Relaxed structures: NaCoCl3

Biaxial strain was applied to NaCoCl3 in the (001) plane. Positive strain is tensile. Indices refer to the conventional cell of the ordered crystal (Cmcm). The atoms and the rest of the lattice relaxed, so that the only stress is the imposed one.

NaCoCl3 (Cmcm), -0.8% biaxial strain in the (001) plane, spin-polarized, relaxed in PBEsol (VASP):
{"group": "Cmcm", "cell": {"a": 3.529, "b": 11.947, "c": 8.983}, "sites": [["Cl", "4c", 0, 0.0697, 0.25], ["Cl", "8f", 0, 0.3699, 0.054], ["Co", "4a", 0, 0, 0], ["Na", "4c", 0, 0.2513, 0.75]]}

NaCoCl3 (Cmcm), +0.8% biaxial strain in the (001) plane, spin-polarized, relaxed in PBEsol (VASP):
{"group": "Cmcm", "cell": {"a": 3.586, "b": 12.14, "c": 8.896}, "sites": [["Cl", "4c", 0, 0.0701, 0.75], ["Cl", "8f", 0, 0.3717, 0.5541], ["Co", "4a", 0, 0, 0], ["Na", "4c", 0, 0.2525, 0.25]]}

NaCoCl3 (Cmcm), +1.6% biaxial strain in the (001) plane, spin-polarized, relaxed in PBEsol (VASP):
{"group": "Cmcm", "cell": {"a": 3.614, "b": 12.236, "c": 8.855}, "sites": [["Cl", "4c", 0, 0.0701, 0.75], ["Cl", "8f", 0, 0.3726, 0.5542], ["Co", "4a", 0, 0, 0], ["Na", "4c", 0, 0.2531, 0.25]]}

NaCoCl3 (Cmcm), +1.6% biaxial strain in the (001) plane, other dimensions held, spin-polarized, relaxed in PBEsol (VASP):
{"group": "Cmcm", "cell": {"a": 3.614, "b": 12.236, "c": 8.949}, "sites": [["Cl", "4c", 0, 0.0695, 0.75], ["Cl", "8f", 0, 0.3728, 0.5537], ["Co", "4a", 0, 0, 0], ["Na", "4c", 0, 0.2535, 0.25]]}
